Relaxed structures: CdSiAs2

The amount of Bi in CdSiAs2 was varied, by putting it in place of one Cd atom in cells of 32 and 16 atoms. In each cell the atoms and the lattice relaxed.

CdSiAs2 (I-42d), relaxed in BLYP (SIESTA):
{"group": "I-42d", "cell": {"a": 6.077, "c": 11.354}, "sites": [["As", "8d", 0.2127, 0.75, 0.625], ["Cd", "4a", 0, 0, 0], ["Si", "4b", 0, 0, 0.5]]}

Bi substituting for Cd in CdSiAs2 (I-42d), 12.5% Bi, relaxed in r2SCAN (VASP):
{"group": "I-4", "cell": {"a": 8.526, "c": 21.542}, "sites": [["As", "8g", 0.0203, 0.772, 0.1883], ["As", "8g", 0.0207, 0.2855, 0.4332], ["As", "8g", 0.0213, 0.2704, 0.9382], ["As", "8g", 0.0219, 0.7702, 0.6873], ["Bi", "2b", 0, 0, 0.5], ["Cd", "2a", 0, 0, 0], ["Cd", "2c", 0, 0.5, 0.25], ["Cd", "2d", 0, 0.5, 0.75], ["Cd", "8g", 0.245, 0.7489, 0.8736], ["Si", "4e", 0, 0, 0.251], ["Si", "4f", 0, 0.5, 0.5003], ["Si", "8g", 0.2466, 0.2484, 0.8743]]}

Bi substituting for Cd in CdSiAs2 (I-42d), 12.5% Bi, relaxed in PBEsol (GPAW):
{"group": "I-4", "cell": {"a": 8.445, "c": 21.728}, "sites": [["As", "8g", 0.0166, 0.2851, 0.4319], ["As", "8g", 0.0177, 0.7698, 0.1887], ["As", "8g", 0.0194, 0.2672, 0.9384], ["As", "8g", 0.0197, 0.7672, 0.6871], ["Bi", "2b", 0, 0, 0.5], ["Cd", "2a", 0, 0, 0], ["Cd", "2c", 0, 0.5, 0.25], ["Cd", "2d", 0, 0.5, 0.75], ["Cd", "8g", 0.2424, 0.7492, 0.8731], ["Si", "4e", 0, 0, 0.2515], ["Si", "4f", 0, 0.5, 0.5006], ["Si", "8g", 0.2462, 0.2477, 0.874]]}

Bi substituting for Cd in CdSiAs2 (I-42d), 12.5% Bi, relaxed in BLYP (SIESTA):
{"group": "I-4", "cell": {"a": 8.708, "c": 22.774}, "sites": [["As", "8g", 0.0178, 0.2838, 0.4326], ["As", "8g", 0.0183, 0.7698, 0.1885], ["As", "8g", 0.0191, 0.2676, 0.9379], ["As", "8g", 0.0203, 0.768, 0.6877], ["Bi", "2b", 0, 0, 0.5], ["Cd", "2a", 0, 0, 0], ["Cd", "2c", 0, 0.5, 0.25], ["Cd", "2d", 0, 0.5, 0.75], ["Cd", "8g", 0.243, 0.7486, 0.8729], ["Si", "4e", 0, 0, 0.2509], ["Si", "4f", 0, 0.5, 0.5007], ["Si", "8g", 0.2457, 0.2482, 0.8737]]}

Bi substituting for Cd in CdSiAs2 (I-42d), 25% Bi, relaxed in r2SCAN (VASP):
16
Lattice="-3.0814 3.0834 5.2641 3.0814 -3.0834 5.2641 6.1264 6.1303 0" pbc="T T T"
Si 3.072 -0.009 2.642
Cd 6.136 3.056 2.682
As 4.58 4.869 3.934
As 1.599 1.196 4.011
Cd 3.024 3.123 5.266
Si 6.091 6.126 5.267
Si 0.018 6.153 5.267
Cd 3.084 9.156 5.266
As 4.947 1.62 6.478
As 7.324 4.492 6.478
As -1.271 1.526 6.614
As 1.253 4.622 6.614
Bi 3.072 -0.009 7.869
Si 6.136 3.056 7.894
As 4.61 4.326 9.198
As 1.464 1.869 9.275

Bi substituting for Cd in CdSiAs2 (I-42d), 25% Bi, relaxed in PBEsol (GPAW):
16
Lattice="-3.0729 3.0794 5.2985 3.0729 -3.0794 5.2985 6.0289 6.0419 0" pbc="T T T"
Si 3.044 -0.029 2.666
Cd 6.058 2.992 2.723
Si 2.985 6.071 2.655
As 1.583 1.196 4.037
As 4.501 4.767 3.954
Cd 2.954 3.092 5.303
Si 5.99 6.034 5.308
Si -0.019 6.108 5.308
Cd 3.017 9.05 5.303
As 4.859 1.594 6.487
As 7.257 4.39 6.487
As -1.298 1.514 6.659
As 1.239 4.586 6.659
Bi 3.044 -0.029 7.936
As 1.432 1.825 9.336
As 4.542 4.295 9.252

Bi substituting for Cd in CdSiAs2 (I-42d), 25% Bi, relaxed in BLYP (SIESTA):
16
Lattice="-3.1186 3.1124 5.6895 3.1186 -3.1124 5.6895 6.2553 6.2428 0" pbc="T T T"
Si 3.123 0.005 2.849
Si 3.132 6.238 2.849
Cd 6.251 3.126 2.874
As 4.682 4.918 4.256
As 1.627 1.242 4.359
Cd 3.081 3.201 5.681
Si 6.196 6.226 5.694
Si 0.068 6.25 5.694
Cd 3.183 9.275 5.681
As 5.013 1.676 6.998
As 7.489 4.576 6.998
As -1.32 1.538 7.157
As 1.329 4.696 7.157
Bi 3.123 0.005 8.481
As 4.701 4.446 9.945
As 1.5 1.88 10.048
